Relaxed structures: LiMgBN2

One point defect at a time was put into LiMgBN2: Mg vacancy; Mg interstitial. The perfect cell has 45 atoms. Its lattice was held, and the atoms relaxed.

A neutral Mg vacancy in LiMgBN2 (I-4m2), 45-atom cell, spin-polarized, relaxed in r2SCAN:
{"group": "I-4m2", "cell": {"a": 11.311, "c": 8.858}, "sites": [["B", "2d", 0, 0.5, 0.75], ["B", "8h", 0.1663, 0.3337, 0.25], ["B", "8i", 0, 0.172, 0.7419], ["Li", "2b", 0, 0, 0.5], ["Li", "8g", 0.1527, 0.1527, 0], ["Li", "8i", 0, 0.3341, 0.4938], ["Mg", "8g", 0.1708, 0.1708, 0.5], ["Mg", "8i", 0, 0.3362, 0.0021], ["N", "4f", 0, 0.5, 0.5994], ["N", "8i", 0, 0.1672, 0.5906], ["N", "8i", 0, 0.1816, 0.8902], ["N", "16j", 0.1653, 0.3334, 0.0995]]}

A neutral Mg vacancy in LiMgBN2 (I-4m2), 45-atom cell, spin-polarized, relaxed in PBEsol (doubtful):
{"group": "I-4m2", "cell": {"a": 11.335, "c": 8.849}, "sites": [["B", "2d", 0, 0.5, 0.75], ["B", "8h", 0.1662, 0.3338, 0.25], ["B", "8i", 0, 0.173, 0.7413], ["Li", "2b", 0, 0, 0.5], ["Li", "8g", 0.1511, 0.1511, 0], ["Li", "8i", 0, 0.3341, 0.4943], ["Mg", "8g", 0.1706, 0.1706, 0.5], ["Mg", "8i", 0, 0.3359, 0.0006], ["N", "4f", 0, 0.5, 0.5986], ["N", "8i", 0, 0.1679, 0.5888], ["N", "8i", 0, 0.1814, 0.8905], ["N", "16j", 0.1651, 0.3334, 0.0987]]}

A neutral Mg interstitial in LiMgBN2 (I-4m2), 45-atom cell, relaxed in r2SCAN:
46
Lattice="0 0 8.8584 -5.6556 5.6556 -4.4292 -5.6556 -5.6556 -4.4292" pbc="T T T"
B -9.67 0.054 -6.74
N -9.389 -0.044 -5.403
Mg -7.541 -0.041 -4.551
Li -9.418 -1.89 -4.529
Li -9.428 1.747 -4.416
Mg -5.656 5.605 -4.204
N -7.53 -1.917 -3.626
N -7.555 1.824 -3.619
B -7.494 -1.943 -2.295
B -3.817 -1.943 -2.295
B -7.53 1.851 -2.284
B -3.781 1.851 -2.284
Li -5.656 -3.455 -1.849
N -7.393 -2.038 -0.963
N -3.918 -2.038 -0.963
N -7.514 1.862 -0.949
N -3.797 1.862 -0.949
Mg -5.656 5.56 -0.208
Mg -9.314 -1.979 -0.073
Mg -1.997 -1.979 -0.073
Li -7.488 -0.028 -0.086
Li -3.823 -0.028 -0.086
Mg -9.358 1.839 -0.038
Mg -1.954 1.839 -0.038
Mg -5.656 1.891 -0.046
Mg -5.656 -1.896 0.177
N -5.656 -3.866 0.836
N -9.306 -0.102 0.783
N -2.005 -0.102 0.783
N -5.656 0.018 0.833
N -5.656 3.753 0.857
B -1.641 0.054 2.119
B -5.656 -3.905 2.169
B -5.656 0.009 2.168
B -5.656 3.776 2.19
N -5.656 -3.905 3.514
N -5.656 -0.029 3.498
N -1.922 -0.044 3.455
N -5.656 3.784 3.538
Li -5.656 -1.934 4.32
Li -1.893 -1.89 4.329
Mg -3.771 -0.041 4.308
Li -1.883 1.747 4.442
Li -5.656 1.86 4.419
N -3.781 -1.917 5.232
N -3.757 1.824 5.239

A neutral Mg interstitial in LiMgBN2 (I-4m2), 45-atom cell, relaxed in PBEsol:
46
Lattice="0 0 8.8488 -5.6677 5.6677 -4.4244 -5.6677 -5.6677 -4.4244" pbc="T T T"
B -9.658 0.05 -6.737
N -9.418 -0.037 -5.393
Mg -7.557 -0.037 -4.547
Li -9.449 1.756 -4.408
Mg -5.668 5.615 -4.206
N -7.554 -1.91 -3.633
N -7.574 1.827 -3.622
B -7.503 -1.955 -2.295
B -3.832 -1.955 -2.295
B -7.55 1.858 -2.281
B -3.786 1.858 -2.281
Li -5.668 -3.482 -1.809
N -7.403 -2.049 -0.956
N -3.932 -2.049 -0.956
N -7.534 1.869 -0.941
N -3.802 1.869 -0.941
Mg -5.668 5.567 -0.192
Mg -9.332 -1.989 -0.081
Mg -2.003 -1.989 -0.081
Li -7.501 -0.027 -0.101
Li -3.834 -0.027 -0.101
Mg -5.668 1.898 -0.05
Li -3.77 3.77 -0.1
Mg -9.383 1.85 -0.03
Mg -1.952 1.85 -0.03
Mg -5.668 -1.898 0.188
N -5.668 -3.877 0.824
N -9.322 -0.106 0.77
N -2.013 -0.106 0.77
N -5.668 0.023 0.824
N -5.668 3.759 0.85
B -1.677 0.05 2.112
B -5.668 -3.915 2.164
B -5.668 0.014 2.165
B -5.668 3.781 2.188
N -5.668 -3.911 3.514
N -5.668 -0.026 3.502
N -1.917 -0.037 3.456
N -5.668 3.788 3.542
Li -5.668 -1.936 4.328
Li -1.898 -1.897 4.324
Mg -3.778 -0.037 4.302
Li -1.886 1.756 4.44
Li -5.668 1.865 4.423
N -3.781 -1.91 5.216
N -3.762 1.827 5.226
